InGaSb2 (I-42d)

The starting structure is that of InSb (F-43m), with 1/2 of the In replaced by Ga in one ordered arrangement.

We optimised the atoms and lattice with plane-wave PBEsol in VASP, keeping the symmetry. We then ran the hybrid HSE06 (VASP) and r2SCAN (GPAW) on the result. For comparison we relaxed it with the machine-learned potential PET-OMAD-S.

Computing times, on virtual CPUs of a shared server
Method | k-points | One run
PBEsol (VASP) | 5×5×5 | not given
r2SCAN (GPAW) | 5×5×5 | 7.6 min on 4 CPUs
HSE06 (VASP) | 3×3×3 | not given
PET-OMAD-S | n/a | under 1 s on 1 CPU
One run is the wall time to compute the 8-atom cell from scratch, at fixed geometry with those k-points, plus any analysis of its bands, orbitals and charges, which differs between methods.

data_InGaSb2
_symmetry_space_group_name_H-M 'I-42d'
_symmetry_Int_Tables_number 122
_cell_length_a 6.326
_cell_length_b 6.326
_cell_length_c 12.578
_cell_angle_alpha 90
_cell_angle_beta 90
_cell_angle_gamma 90
loop_
_atom_site_label
_atom_site_fract_x
_atom_site_fract_y
_atom_site_fract_z
Ga1 0 0 0
In1 0 0 0.5
Sb1 0.25 0.2723 0.375

In has 4 Sb at 2.82 Å; Ga has 4 Sb at 2.65 Å.

At 0 K, PBEsol finds no imaginary vibration at the zone centre.

Property | Method and value
Band gap (eV) | PBEsol gives 0.00, HSE06 gives 0.61, r2SCAN gives 0.29
Formation energy (eV/atom) | PBEsol gives −0.093, PET-OMAD-S gives −0.095
Volume per atom (Å³) | PBEsol gives 31.46, PET-OMAD-S gives 31.42
Bulk modulus (GPa) | PBEsol gives 47, PET-OMAD-S gives 45

It has no band gap in PBEsol.

The measured band gap is 0.36 eV at 300 K (Zeinalov et al., 1996; on samples of about this composition whose sites are disordered), while HSE06 gives 0.61 eV.